Relaxed structures: W2S3Se

In W2S3Se, one W atom in 8 (next to 6 S) was replaced by Cr, In or Bi. All runs used one cell of 24 atoms, in which the atoms and the lattice relaxed.

Cr substituting for W (next to 6 S) in W2S3Se (P3m1), 1 in 8, relaxed in PBE+D3(BJ) (VASP) (doubtful):
{"group": "P3m1", "cell": {"a": 6.343, "c": 12.248}, "sites": [["Cr", "1a", 0, 0, 0.7522], ["S", "1a", 0, 0, 0.1156], ["S", "1b", "1/3", "2/3", 0.6246], ["S", "1b", "1/3", "2/3", 0.8805], ["S", "3d", 0.3226, 0.1613, 0.8766], ["S", "3d", 0.3229, 0.1615, 0.6283], ["S", "3d", 0.5001, 0.0002, 0.1154], ["Se", "1a", 0, 0, 0.3844], ["Se", "3d", 0.5001, 0.0002, 0.3846], ["W", "1b", "1/3", "2/3", 0.2426], ["W", "3d", 0.3333, 0.1666, 0.2426], ["W", "3d", 0.5001, 0.0003, 0.7525]]}

In substituting for W (next to 6 S) in W2S3Se (P3m1), 1 in 8, relaxed in PBE+D3(BJ) (VASP):
{"group": "P3m1", "cell": {"a": 6.52, "c": 12.137}, "sites": [["In", "1a", 0, 0, 0.7529], ["S", "1a", 0, 0, 0.117], ["S", "1b", "1/3", "2/3", 0.6276], ["S", "1b", "1/3", "2/3", 0.8772], ["S", "3d", 0.3529, 0.1765, 0.6212], ["S", "3d", 0.3537, 0.1768, 0.8833], ["S", "3d", 0.5, 0.0001, 0.1173], ["Se", "1a", 0, 0, 0.3833], ["Se", "3d", 0.0001, 0.5001, 0.3831], ["W", "1b", "1/3", "2/3", 0.2425], ["W", "3d", 0.3332, 0.1666, 0.2426], ["W", "3d", 0.5028, 0.0056, 0.7524]]}

Bi substituting for W (next to 6 S) in W2S3Se (P3m1), 1 in 8, spin-polarized, relaxed in PBE+D3(BJ) (VASP):
{"group": "P3m1", "cell": {"a": 6.585, "c": 12.102}, "sites": [["Bi", "1a", 0, 0, 0.7537], ["S", "1a", 0, 0, 0.1175], ["S", "1b", "1/3", "2/3", 0.6282], ["S", "1b", "1/3", "2/3", 0.8761], ["S", "3d", 0.3649, 0.1824, 0.6197], ["S", "3d", 0.3667, 0.1833, 0.8851], ["S", "3d", 0.5, 0, 0.1178], ["Se", "1a", 0, 0, 0.3828], ["Se", "3d", 0.0002, 0.5001, 0.3824], ["W", "1b", "1/3", "2/3", 0.2424], ["W", "3d", 0.3333, 0.1666, 0.2426], ["W", "3d", 0.5038, 0.0075, 0.7522]]}
